Relaxed structures: Sc2AlN3

A uniaxial stress strained Sc2AlN3 along [0001]. Positive strain is tensile. Indices refer to the conventional cell of the ordered crystal (P-3m1). On the cubic axes of the simpler crystal in which Al and Sc aren't told apart, [0001] is of the type <111>. The atoms and the rest of the lattice relaxed, so that the only stress is the imposed one.

Sc2AlN3 (P-3m1), -1.6% uniaxial strain along [0001], relaxed in PBEsol (VASP):
{"group": "P-3m1", "cell": {"a": 3.087, "c": 7.365}, "sites": [["Al", "1b", 0, 0, 0.5], ["N", "1a", 0, 0, 0], ["N", "2d", "1/3", "2/3", 0.3497], ["Sc", "2d", "1/3", "2/3", 0.8247]]}

Sc2AlN3 (P-3m1), -0.8% uniaxial strain along [0001], relaxed in PBEsol (VASP):
{"group": "P-3m1", "cell": {"a": 3.082, "c": 7.425}, "sites": [["Al", "1b", 0, 0, 0.5], ["N", "1a", 0, 0, 0], ["N", "2d", "1/3", "2/3", 0.3497], ["Sc", "2d", "1/3", "2/3", 0.8248]]}

Sc2AlN3 (P-3m1), +0.8% uniaxial strain along [0001], relaxed in PBEsol (VASP):
{"group": "P-3m1", "cell": {"a": 3.074, "c": 7.545}, "sites": [["Al", "1b", 0, 0, 0.5], ["N", "1a", 0, 0, 0], ["N", "2d", "1/3", "2/3", 0.3497], ["Sc", "2d", "1/3", "2/3", 0.8249]]}

Sc2AlN3 (P-3m1), +1.6% uniaxial strain along [0001], relaxed in PBEsol (VASP):
{"group": "P-3m1", "cell": {"a": 3.07, "c": 7.605}, "sites": [["Al", "1b", 0, 0, 0.5], ["N", "1a", 0, 0, 0], ["N", "2d", "1/3", "2/3", 0.3497], ["Sc", "2d", "1/3", "2/3", 0.825]]}

Sc2AlN3 (P-3m1), +1.6% uniaxial strain along [0001], other dimensions held, relaxed in PBEsol (VASP):
{"group": "P-3m1", "cell": {"a": 3.078, "c": 7.605}, "sites": [["Al", "1b", 0, 0, 0.5], ["N", "1a", 0, 0, 0], ["N", "2d", "1/3", "2/3", 0.3496], ["Sc", "2d", "1/3", "2/3", 0.825]]}
